Relaxed structures: Zn2GeSiAs4

In Zn2GeSiAs4, every As atom was replaced by P or Sb. Each began in the structure of Zn2GeSiAs4, and the atoms and the lattice relaxed within its symmetry.

Zn2GeSiAs4 (I-4), relaxed in r2SCAN (our DFT code):
{"group": "I-4", "cell": {"a": 5.64, "c": 11.062}, "sites": [["As", "8g", 0.2431, 0.256, 0.3724], ["Ge", "2b", 0, 0, 0.5], ["Si", "2c", 0, 0.5, 0.25], ["Zn", "2a", 0, 0, 0], ["Zn", "2d", 0, 0.5, 0.75]]}

Zn2GeSiAs4 (I-4), relaxed in PBEsol (our DFT code):
{"group": "I-4", "cell": {"a": 5.621, "c": 11.049}, "sites": [["As", "8g", 0.2439, 0.7453, 0.1276], ["Ge", "2b", 0, 0, 0.5], ["Si", "2c", 0, 0.5, 0.25], ["Zn", "2a", 0, 0, 0], ["Zn", "2d", 0, 0.5, 0.75]]}

Zn2GeSiAs4 (I-4), relaxed in r2SCAN+D3(BJ) (our DFT code):
{"group": "I-4", "cell": {"a": 5.61, "c": 11.003}, "sites": [["As", "8g", 0.2434, 0.2559, 0.3725], ["Ge", "2b", 0, 0, 0.5], ["Si", "2c", 0, 0.5, 0.25], ["Zn", "2a", 0, 0, 0], ["Zn", "2d", 0, 0.5, 0.75]]}

Zn2GeSiAs4 (I-4), relaxed in optB88-vdW (CP2K):
{"group": "I-4", "cell": {"a": 5.746, "c": 11.262}, "sites": [["As", "8g", 0.2429, 0.7437, 0.1279], ["Ge", "2b", 0, 0, 0.5], ["Si", "2c", 0, 0.5, 0.25], ["Zn", "2a", 0, 0, 0], ["Zn", "2d", 0, 0.5, 0.75]]}

Zn2GeSiP4 (I-4), relaxed in PBEsol (our DFT code):
{"group": "I-4", "cell": {"a": 5.389, "c": 10.573}, "sites": [["Ge", "2b", 0, 0, 0.5], ["P", "8g", 0.2419, 0.2564, 0.3723], ["Si", "2c", 0, 0.5, 0.25], ["Zn", "2a", 0, 0, 0], ["Zn", "2d", 0, 0.5, 0.75]]}

Zn2GeSiP4 (I-4), relaxed in r2SCAN+D3(BJ) (our DFT code):
{"group": "I-4", "cell": {"a": 5.385, "c": 10.544}, "sites": [["Ge", "2b", 0, 0, 0.5], ["P", "8g", 0.2399, 0.2562, 0.3724], ["Si", "2c", 0, 0.5, 0.25], ["Zn", "2a", 0, 0, 0], ["Zn", "2d", 0, 0.5, 0.75]]}

Zn2GeSiP4 (I-4), relaxed in optB88-vdW (CP2K):
{"group": "I-4", "cell": {"a": 5.482, "c": 10.713}, "sites": [["Ge", "2b", 0, 0, 0.5], ["P", "8g", 0.2386, 0.2579, 0.3717], ["Si", "2c", 0, 0.5, 0.25], ["Zn", "2a", 0, 0, 0], ["Zn", "2d", 0, 0.5, 0.75]]}

Zn2GeSiSb4 (I-4), relaxed in PBEsol (our DFT code):
{"group": "I-4", "cell": {"a": 6.059, "c": 12.006}, "sites": [["Ge", "2b", 0, 0, 0.5], ["Sb", "8g", 0.2453, 0.7514, 0.1269], ["Si", "2c", 0, 0.5, 0.25], ["Zn", "2a", 0, 0, 0], ["Zn", "2d", 0, 0.5, 0.75]]}

Zn2GeSiSb4 (I-4), relaxed in r2SCAN+D3(BJ) (our DFT code):
{"group": "I-4", "cell": {"a": 6.057, "c": 11.988}, "sites": [["Ge", "2b", 0, 0, 0.5], ["Sb", "8g", 0.2455, 0.7502, 0.1268], ["Si", "2c", 0, 0.5, 0.25], ["Zn", "2a", 0, 0, 0], ["Zn", "2d", 0, 0.5, 0.75]]}

Zn2GeSiSb4 (I-4), relaxed in optB88-vdW (CP2K):
{"group": "I-4", "cell": {"a": 6.204, "c": 12.28}, "sites": [["Ge", "2b", 0, 0, 0.5], ["Sb", "8g", 0.244, 0.7496, 0.1273], ["Si", "2c", 0, 0.5, 0.25], ["Zn", "2a", 0, 0, 0], ["Zn", "2d", 0, 0.5, 0.75]]}

Zn2GeSiP4 (I-4), held on the lattice of Zn2GeSiAs4, relaxed in r2SCAN (our DFT code):
{"group": "I-4", "cell": {"a": 5.64, "c": 11.062}, "sites": [["Ge", "2b", 0, 0, 0.5], ["P", "8g", 0.2355, 0.257, 0.3721], ["Si", "2c", 0, 0.5, 0.25], ["Zn", "2a", 0, 0, 0], ["Zn", "2d", 0, 0.5, 0.75]]}

Zn2GeSiP4 (I-4), held on the lattice of Zn2GeSiAs4, relaxed in PBEsol (our DFT code):
{"group": "I-4", "cell": {"a": 5.621, "c": 11.049}, "sites": [["Ge", "2b", 0, 0, 0.5], ["P", "8g", 0.2381, 0.2571, 0.372], ["Si", "2c", 0, 0.5, 0.25], ["Zn", "2a", 0, 0, 0], ["Zn", "2d", 0, 0.5, 0.75]]}

Zn2GeSiP4 (I-4), held on the lattice of Zn2GeSiAs4, relaxed in r2SCAN+D3(BJ) (our DFT code):
{"group": "I-4", "cell": {"a": 5.61, "c": 11.004}, "sites": [["Ge", "2b", 0, 0, 0.5], ["P", "8g", 0.2361, 0.2569, 0.3721], ["Si", "2c", 0, 0.5, 0.25], ["Zn", "2a", 0, 0, 0], ["Zn", "2d", 0, 0.5, 0.75]]}

Zn2GeSiP4 (I-4), held on the lattice of Zn2GeSiAs4, relaxed in optB88-vdW (CP2K):
{"group": "I-4", "cell": {"a": 5.747, "c": 11.262}, "sites": [["Ge", "2b", 0, 0, 0.5], ["P", "8g", 0.2353, 0.2593, 0.3712], ["Si", "2c", 0, 0.5, 0.25], ["Zn", "2a", 0, 0, 0], ["Zn", "2d", 0, 0.5, 0.75]]}
